TaNb2C2 (R-3m)

The starting structure is a calculated one from the Alexandria database (agm003393679).

r2SCAN: meta-GGA DFT (our DFT code), gave the structure
HSE06: hybrid DFT (our DFT code), at the r2SCAN geometry
PBEsol: plane-wave DFT (our DFT code), relaxed for itself
HSEsol+SOC: hybrid DFT (our DFT code), at the r2SCAN geometry

Computing times, on virtual CPUs of a shared AMD EPYC server
Method | k-points | One run
r2SCAN (our DFT code) | 14×14×14 | 70 s on 1 CPU
r2SCAN (VASP) | 14×14×14 | not given
PBEsol (our DFT code) | 14×14×14 | 44 s on 1 CPU
r2SCAN+SOC (our DFT code) | 14×14×14 | 69 s on 2 CPUs
HSE06 (our DFT code) | 13×13×13 | 55 s on 12 CPUs
HSEsol+SOC (our DFT code) | 13×13×13 | 2.7 min on 16 CPUs
One run is the wall time to compute the 5-atom cell from scratch, at fixed geometry with those k-points, plus any analysis of its bands, orbitals and charges, which differs between methods.

The formation energy's elemental references include diamond-cubic C. HSE06 tends to make a metal's bands too wide and its moments too large, so a GGA is often nearer to measurement. HSEsol+SOC tends to make a metal's bands too wide and its moments too large, so a GGA is often nearer to measurement. HSEsol is HSE06's screened hybrid on PBEsol in place of PBE. The density of states is a broadened average over interpolated bands, and can be 20% or more from the value at the Fermi level itself.

The crystal is trigonal (R-3m). Its primitive cell in POSCAR format:
TaNb2C2
1.0
1.5764 2.7304 0
-1.5764 2.7304 0
0 -1.8203 7.4869
C Nb Ta
2 2 1
Direct
0.3915 0.3915 0.1744
0.6085 0.6085 0.8256
0.2217 0.2217 0.665
0.7783 0.7783 0.335
0 0 0

Property | Method and value
Formation energy (eV/atom) | r2SCAN gives −0.698, PBEsol gives −0.639
Volume per atom (Å³) | r2SCAN gives 12.89, PBEsol gives 12.65
Bulk modulus (GPa) | PBEsol gives 266
Density of states at E_F (states/eV per atom) | r2SCAN gives 0.34, HSE06 gives 0.27, PBEsol gives 0.37, HSEsol+SOC gives 0.27
Shear modulus (GPa) | PBEsol gives 142
Debye temperature from elasticity (K) | PBEsol gives 529
Highest phonon at Γ (cm⁻¹) | PBEsol gives 652

It has no band gap in r2SCAN, and the states at the Fermi level are mainly Nb d. It has none in HSE06 or HSEsol+SOC either.

At 0 K, PBEsol finds no imaginary vibration at the zone centre.